Computed properties of PtIrNiAl (R3m)

This crystal was modelled from RuIrNiAl (R3m; itself made from RuAl by substitution) by replacing Ru by Pt.

Structure relaxed by PBE in the program VASP. Relaxed separately: the machine-learned potential SevenNet-l3i5.

Computing times, on virtual CPUs of a shared server
Method | k-points | One run
PBE (VASP) | 10×10×10 | 1.9 min on 6 CPUs
r2SCAN (VASP) | 10×10×10 | 10 min on 6 CPUs
SevenNet-l3i5 | n/a | under 1 s on 1 CPU
One run is the wall time to compute the 8-atom cell from scratch, at fixed geometry with those k-points, plus any analysis of its bands, orbitals and charges, which differs between methods.

A machine-learned potential finds that this structure, once disturbed, distorts and gains at least 108 meV per atom. The density of states is a broadened average over interpolated bands, and can be 20% or more from the value at the Fermi level itself. The properties listed below are for a state with no moment on Ni.

The crystal is trigonal (R3m). Its primitive cell in fractional coordinates:
a, b, c = 4.318, 4.318, 7.376 Å; α, β, γ = 90°, 107.02°, 120°
Al 0.9933 0.9966 0.9899
Al 0.5147 0.7574 0.2721
Ni 0.2277 0.1139 0.3416
Ni 0.7517 0.3759 0.1276
Pt 0.2815 0.6407 0.9222
Pt 0.7483 0.8741 0.6224
Ir 0.4853 0.2426 0.7279
Ir 0.9975 0.4988 0.4963

Property | PBE | SevenNet-l3i5
Formation energy (eV/atom) | −0.274 | −0.312
Volume per atom (Å³) | 14.01 | 13.96
Density of states at E_F (states/eV per atom) | 0.99 | n/a

It has no band gap in PBE, and the states at the Fermi level are mainly Ir d and Ni d.

At 0 K, SevenNet-l3i5 finds it unstable against strain.